Relaxed structures: SiGe

One point defect at a time was put into SiGe: Ge vacancy (site 2 of 2); Li interstitial. The perfect cell has 32 atoms. Its lattice was held, and the atoms relaxed.

SiGe (P63mc), relaxed in r2SCAN (VASP):
{"group": "P6_3mc", "cell": {"a": 3.915, "c": 12.862}, "sites": [["Ge", "2a", 0, 0, 0.0908], ["Ge", "2b", "1/3", "2/3", 0.6583], ["Si", "2a", 0, 0, 0.4046], ["Si", "2b", "1/3", "2/3", 0.8463]]}

A neutral Ge vacancy (site 2 of 2) in SiGe (P63mc), 32-atom cell, relaxed in r2SCAN (VASP):
{"group": "P3m1", "cell": {"a": 7.83, "c": 12.862}, "sites": [["Ge", "1b", "1/3", "2/3", 0.4089], ["Ge", "1b", "1/3", "2/3", 0.909], ["Ge", "1c", "2/3", "1/3", 0.8417], ["Ge", "3d", 0.1664, 0.3328, 0.8423], ["Ge", "3d", 0.3104, 0.1552, 0.4033], ["Ge", "3d", 0.3321, 0.1661, 0.9107], ["Ge", "3d", 0.5009, 0.0017, 0.3436], ["Si", "1a", 0, 0, 0.1548], ["Si", "1b", "1/3", "2/3", 0.0955], ["Si", "1b", "1/3", "2/3", 0.596], ["Si", "1c", "2/3", "1/3", 0.65], ["Si", "3d", 0.0017, 0.5008, 0.1557], ["Si", "3d", 0.1662, 0.3324, 0.6535], ["Si", "3d", 0.331, 0.1655, 0.5922], ["Si", "3d", 0.3331, 0.1666, 0.0995]]}

A neutral Li interstitial in SiGe (P63mc), 32-atom cell, relaxed in r2SCAN (VASP):
{"group": "P3m1", "cell": {"a": 7.83, "c": 12.862}, "sites": [["Ge", "1a", 0, 0, 0.3414], ["Ge", "1b", "1/3", "2/3", 0.4062], ["Ge", "1b", "1/3", "2/3", 0.9137], ["Ge", "1c", "2/3", "1/3", 0.8398], ["Ge", "3d", 0.1701, 0.3402, 0.842], ["Ge", "3d", 0.3322, 0.1661, 0.4093], ["Ge", "3d", 0.335, 0.1675, 0.9087], ["Ge", "3d", 0.5009, 0.0017, 0.342], ["Li", "1a", 0, 0, 0.7511], ["Si", "1a", 0, 0, 0.1536], ["Si", "1b", "1/3", "2/3", 0.0997], ["Si", "1b", "1/3", "2/3", 0.5923], ["Si", "1c", "2/3", "1/3", 0.653], ["Si", "3d", 0.1693, 0.3385, 0.6513], ["Si", "3d", 0.3328, 0.1664, 0.0956], ["Si", "3d", 0.3341, 0.167, 0.5959], ["Si", "3d", 0.5009, 0.0019, 0.154]]}

A neutral Li interstitial in SiGe (P63mc), 32-atom cell, relaxed in PBEsol (GPAW):
{"group": "P3m1", "cell": {"a": 7.84, "c": 12.873}, "sites": [["Ge", "1a", 0, 0, 0.3412], ["Ge", "1b", "1/3", "2/3", 0.4052], ["Ge", "1b", "1/3", "2/3", 0.9152], ["Ge", "1c", "2/3", "1/3", 0.8396], ["Ge", "3d", 0.1706, 0.3411, 0.842], ["Ge", "3d", 0.3319, 0.166, 0.4095], ["Ge", "3d", 0.3348, 0.1674, 0.9084], ["Ge", "3d", 0.5012, 0.0024, 0.342], ["Li", "1a", 0, 0, 0.7505], ["Si", "1a", 0, 0, 0.1532], ["Si", "1b", "1/3", "2/3", 0.1013], ["Si", "1b", "1/3", "2/3", 0.5915], ["Si", "1c", "2/3", "1/3", 0.6526], ["Si", "3d", 0.1696, 0.3392, 0.6512], ["Si", "3d", 0.3326, 0.1663, 0.0956], ["Si", "3d", 0.3338, 0.1669, 0.5965], ["Si", "3d", 0.5013, 0.0025, 0.1538]]}
